Relaxed structures: ZrTiSe2Te2

One point defect at a time was put into ZrTiSe2Te2: Te-on-Se antisite (next to 3 Zr); Zr vacancy; Te vacancy (next to 3 Zr). The perfect cell has 24 atoms. Its lattice was held, and the atoms relaxed.

A neutral Te-on-Se antisite (next to 3 Zr) in ZrTiSe2Te2 (P3m1), 24-atom cell, relaxed in r2SCAN+D3(BJ) (VASP):
{"group": "P3m1", "cell": {"a": 7.548, "c": 12.871}, "sites": [["Se", "1c", "2/3", "1/3", 0.625], ["Se", "3d", 0.0003, 0.5001, 0.8638], ["Se", "3d", 0.1671, 0.3342, 0.6236], ["Te", "1a", 0, 0, 0.3832], ["Te", "1a", 0, 0, 0.8432], ["Te", "1c", "2/3", "1/3", 0.1329], ["Te", "3d", 0.1665, 0.3329, 0.1302], ["Te", "3d", 0.5001, 0.0002, 0.3827], ["Ti", "1b", "1/3", "2/3", 0.5199], ["Ti", "3d", 0.3342, 0.1671, 0.52], ["Zr", "1b", "1/3", "2/3", 0.9818], ["Zr", "3d", 0.338, 0.169, 0.9845]]}

A neutral Te-on-Se antisite (next to 3 Zr) in ZrTiSe2Te2 (P3m1), 24-atom cell, relaxed in rev-vdW-DF2 (VASP):
{"group": "P3m1", "cell": {"a": 7.475, "c": 12.862}, "sites": [["Se", "1c", "2/3", "1/3", 0.6269], ["Se", "3d", 0.0002, 0.5001, 0.8608], ["Se", "3d", 0.167, 0.3339, 0.6256], ["Te", "1a", 0, 0, 0.3799], ["Te", "1a", 0, 0, 0.8412], ["Te", "1c", "2/3", "1/3", 0.1371], ["Te", "3d", 0.1664, 0.3329, 0.1343], ["Te", "3d", 0.5, 0, 0.3795], ["Ti", "1b", "1/3", "2/3", 0.5191], ["Ti", "3d", 0.3342, 0.1671, 0.5191], ["Zr", "1b", "1/3", "2/3", 0.9825], ["Zr", "3d", 0.3383, 0.1691, 0.9852]]}

A neutral Zr vacancy in ZrTiSe2Te2 (P3m1), 24-atom cell, relaxed in r2SCAN+D3(BJ) (VASP):
{"group": "P3m1", "cell": {"a": 7.548, "c": 12.871}, "sites": [["Se", "1b", "1/3", "2/3", 0.6328], ["Se", "1c", "2/3", "1/3", 0.8496], ["Se", "3d", 0.1561, 0.3122, 0.8641], ["Se", "3d", 0.3314, 0.1657, 0.6302], ["Te", "1b", "1/3", "2/3", 0.1179], ["Te", "1c", "2/3", "1/3", 0.3945], ["Te", "3d", 0.167, 0.3341, 0.3894], ["Te", "3d", 0.3964, 0.1982, 0.1283], ["Ti", "1a", 0, 0, 0.527], ["Ti", "3d", 0.0018, 0.5009, 0.5288], ["Zr", "3d", 0.01, 0.505, 0.9589]]}

A neutral Zr vacancy in ZrTiSe2Te2 (P3m1), 24-atom cell, relaxed in rev-vdW-DF2 (VASP):
{"group": "P3m1", "cell": {"a": 7.475, "c": 12.862}, "sites": [["Se", "1a", 0, 0, 0.8476], ["Se", "1c", "2/3", "1/3", 0.6353], ["Se", "3d", 0.0199, 0.5099, 0.8613], ["Se", "3d", 0.1677, 0.3355, 0.6322], ["Te", "1a", 0, 0, 0.3904], ["Te", "1c", "2/3", "1/3", 0.1225], ["Te", "3d", 0.1439, 0.2878, 0.1304], ["Te", "3d", 0.5005, 0.0011, 0.3858], ["Ti", "1b", "1/3", "2/3", 0.526], ["Ti", "3d", 0.3352, 0.1676, 0.5284], ["Zr", "3d", 0.3416, 0.1708, 0.9615]]}

A neutral Te vacancy (next to 3 Zr) in ZrTiSe2Te2 (P3m1), 24-atom cell, relaxed in r2SCAN+D3(BJ) (VASP):
{"group": "P3m1", "cell": {"a": 7.548, "c": 12.871}, "sites": [["Se", "1b", "1/3", "2/3", 0.6269], ["Se", "1c", "2/3", "1/3", 0.8604], ["Se", "3d", 0.1666, 0.3332, 0.861], ["Se", "3d", 0.3324, 0.1662, 0.6262], ["Te", "1c", "2/3", "1/3", 0.3853], ["Te", "3d", 0.1676, 0.3353, 0.3842], ["Te", "3d", 0.3368, 0.1684, 0.1272], ["Ti", "1a", 0, 0, 0.5207], ["Ti", "3d", 0.5, 0, 0.5226], ["Zr", "1a", 0, 0, 0.9808], ["Zr", "3d", 0.5002, 0.0004, 0.9775]]}

A neutral Te vacancy (next to 3 Zr) in ZrTiSe2Te2 (P3m1), 24-atom cell, relaxed in rev-vdW-DF2 (VASP):
{"group": "P3m1", "cell": {"a": 7.475, "c": 12.862}, "sites": [["Se", "1a", 0, 0, 0.6291], ["Se", "1b", "1/3", "2/3", 0.8588], ["Se", "3d", 0.3325, 0.1662, 0.8585], ["Se", "3d", 0.5005, 0.001, 0.6282], ["Te", "1b", "1/3", "2/3", 0.3824], ["Te", "3d", 0.0036, 0.5018, 0.1306], ["Te", "3d", 0.3312, 0.1656, 0.3813], ["Ti", "1c", "2/3", "1/3", 0.5202], ["Ti", "3d", 0.1667, 0.3334, 0.5222], ["Zr", "1c", "2/3", "1/3", 0.9817], ["Zr", "3d", 0.1676, 0.3351, 0.9785]]}
